Relaxed structures: BaAg3Sb2

Films of BaAg3Sb2 were cut with (100) or (110) faces. Each has the bulk's composition, and bare surfaces. Indices refer to the conventional cell of the ordered crystal (C2/m). The in-plane lattice was held at the bulk's, and all atoms relaxed.

BaAg3Sb2 (C2/m), relaxed in PBEsol:
{"group": "C2/m", "cell": {"a": 17.342, "b": 4.586, "c": 8.306, "beta": 115.05}, "sites": [["Ag", "4i", 0.0405, 0, 0.3871], ["Ag", "4i", 0.0891, 0.5, 0.6463], ["Ag", "4i", 0.1931, 0.5, 0.4598], ["Ba", "4i", 0.1453, 0, 0.0707], ["Sb", "4i", 0.0226, 0.5, 0.1927], ["Sb", "4i", 0.1937, 0, 0.6968]]}

The (100) surface of BaAg3Sb2 (C2/m), 7.9 Å film, relaxed in r2SCAN:
12
Lattice="4.6732 0 0 0 8.3823 0 0 0 19.1108" pbc="T T F"
Sb 2.337 8.127 6.424
Ag 0 6.602 6.557
Ba 2.337 3.056 7.396
Ag 0 0.326 8.281
Ag 2.337 6.678 8.846
Sb 0 5.047 8.941
Sb 0 2.333 10.169
Ag 2.337 0.703 10.264
Ag 0 7.055 10.83
Ba 2.337 4.324 11.715
Ag 0 0.779 12.554
Sb 2.337 7.636 12.687

The (100) surface of BaAg3Sb2 (C2/m), 7.9 Å film, relaxed in PBEsol:
12
Lattice="4.587 0 0 0 8.3057 0 0 0 19.1108" pbc="T T F"
Sb 2.293 8.035 6.489
Ag 0 6.478 6.607
Ba 2.293 3.024 7.415
Ag 0 0.313 8.288
Ag 2.293 6.598 8.9
Sb 0 5.001 8.957
Ag 2.293 0.715 10.211
Sb 0 2.313 10.153
Ag 0 7.001 10.823
Ba 2.293 4.29 11.696
Ag 0 0.835 12.504
Sb 2.293 7.584 12.621

The (110) surface of BaAg3Sb2 (C2/m), 13.2 Å film, relaxed in r2SCAN:
36
Lattice="8.3823 -0.0068 0 -3.697 8.3379 0 0 0 25.8043" pbc="T T F"
Ag 1.459 7.723 6.845
Ba 5.164 6.124 6.878
Sb 0.22 5.378 7.023
Sb 1.56 0.954 7.859
Ag 2.227 3.666 7.937
Ag 4.7 1.952 8.28
Sb 7.053 0.421 8.428
Ag -0.381 7.441 9.029
Ag 2.192 6.172 9.365
Sb 4.342 4.314 9.726
Ba -0.555 3.579 9.983
Ag 2.738 1.756 10.349
Ag 5.43 0.644 10.849
Ba -3.253 7.443 11.274
Sb 0.245 6.704 11.67
Ag 2.395 4.929 12.013
Ag 4.756 3.269 12.353
Sb 1.446 2.298 12.747
Sb 6.933 1.591 13.058
Ag 3.623 0.619 13.452
Ag 2.287 7.297 13.792
Sb 4.437 5.523 14.134
Ba -0.447 4.79 14.53
Ag 2.949 3.245 14.955
Ag 5.641 2.133 15.456
Ba 0.552 0.317 15.821
Sb 0.34 7.913 16.078
Ag 2.49 6.055 16.439
Ag 5.063 4.786 16.775
Sb 1.327 3.468 17.376
Ag 3.679 1.937 17.524
Ag 6.153 0.223 17.868
Sb 6.819 2.935 17.945
Sb 4.462 6.848 18.781
Ba -0.482 6.103 18.927
Ag 3.223 4.504 18.96

The (110) surface of BaAg3Sb2 (C2/m), 13.2 Å film, relaxed in PBEsol:
36
Lattice="8.3057 -0.0078 0 -3.6643 8.1861 0 0 0 25.8043" pbc="T T F"
Ag 1.376 7.64 6.903
Ba 5.106 6.001 7.002
Sb 0.217 5.28 7.154
Sb 1.61 0.945 7.931
Ag 2.225 3.619 8.032
Ag 4.608 1.927 8.315
Sb 6.971 0.439 8.458
Ag -0.365 7.306 9.123
Ag 2.206 6.111 9.421
Sb 4.304 4.241 9.813
Ba -0.546 3.513 10.052
Ag 2.741 1.714 10.434
Ag 5.391 0.631 10.845
Ba -3.223 7.326 11.286
Sb 0.243 6.564 11.711
Ag 2.384 4.835 12.02
Ag 4.694 3.188 12.395
Sb 1.442 2.269 12.771
Sb 6.86 1.547 13.033
Ag 3.608 0.629 13.409
Ag 2.254 7.168 13.784
Sb 4.395 5.439 14.093
Ba -0.445 4.684 14.519
Ag 2.911 3.186 14.959
Ag 5.561 2.102 15.37
Ba 0.543 0.312 15.752
Sb 0.334 7.762 15.991
Ag 2.432 5.892 16.383
Ag 5.003 4.697 16.681
Sb 1.331 3.378 17.347
Ag 3.694 1.889 17.489
Ag 6.077 0.197 17.772
Sb 6.692 2.872 17.874
Sb 4.421 6.723 18.65
Ba -0.468 6.002 18.803
Ag 3.262 4.362 18.901
